KNa3Co4F12 (Pm)

The starting structure is that of KNa3Mg4F12 (Pm), with Mg replaced by Co.

VASP relaxed the atoms and the lattice in PBE+U, with PBE PAW potentials (F, Na_pv, K_sv, Co), a 520 eV cutoff, Gaussian smearing of 0.05 eV, U = 3.32 eV on Co d and 4×3×4 k-points along the computed cell's own vectors. The spins are collinear and spin–orbit coupling is left out, so no moment has an orbital part. An atom's moment is the part within a sphere round it, so the atoms' moments needn't add up to the cell's. In a test, such moments on V to Ni lay typically 0.2 to 0.4 μB from measured ordered moments. In a test, a search of spin orders like the one below ended with antiparallel spins for three in four known antiferromagnets, and with parallel ones for seven in eight ferromagnets.

Computing times, on virtual CPUs of a shared server
Method | k-points | Work | Runs | Total CPU time
PBE+U (VASP) | 4×3×4 | 1 cell of 20 atoms, relaxed | 7 | 23 h
A total includes any relaxation, mostly from another method's geometry, and further runs for band edges, spin states, other properties or references, whose cells and meshes can differ.

The PBE+U formation energy is against the pure elements, each relaxed by the same method but with no U on Co. It includes the fitted corrections of Wang et al. (2021) that the Materials Project uses: −0.462 eV for each F and −1.638 eV for each Co. In a test on known compounds, such values lay typically 0.05 eV per atom from measured enthalpies, and over 0.18 in one case of ten. It doesn't show whether the crystal is stable against other compounds.

The crystal is monoclinic (Pm). Its 20-atom cell in POSCAR format:
KNa3Co4F12
1.0
5.5714 0 0.0183
0 8.0049 0
-0.0021 0 5.7086
F Na K Co
12 3 1 4
Direct
0.1943 0.2997 0.1989
0.2902 0.7274 0.7134
0.7928 0.8057 0.7902
0.6993 0.2019 0.2969
0.7928 0.1943 0.7902
0.6993 0.7981 0.2969
0.1943 0.7003 0.1989
0.2902 0.2726 0.7134
0.5907 0.5 0.0022
0.9477 0.5 0.5485
0.4093 0 0.9816
0.0921 0 0.449
0.0144 0.5 0.953
0.5082 0 0.5574
0.99 0 0.0426
0.4931 0.5 0.4656
0.0008 0.2454 0.4983
0.4997 0.7534 0.0024
0.0008 0.7546 0.4983
0.4997 0.2466 0.0024

Spin moments in μB, in the same order of atoms:
PBE+U: 0.00 0.00 0.00 0.00 0.00 0.00 0.00 0.00 0.00 0.00 0.00 0.00 0.00 0.00 0.00 0.00 2.77 2.77 −2.77 −2.77

Property | Method and value
Net spin moment of the 20-atom cell | PBE+U gives 0.00 μB
Formation energy | PBE+U gives −2.629 eV/atom
Volume | PBE+U gives 12.73 Å³ per atom

In PBE+U the state given has antiparallel spins that cancel, and a gap at the computed k-points. Its spins started with sizes of 4 μB on Co. The crystal was first relaxed from a start with parallel spins, and two other patterns of signs were then tried at that geometry. The lower lay 32 meV per atom of Co below the first state, so it was relaxed in its turn and is the one given. The first had parallel spins, with a net moment of 12.00 μB for this cell. An order that wasn't tried may lie lower. The relaxation kept the symmetry of the atoms and their starting spins. Any distortions of under 0.02 Å were then averaged out.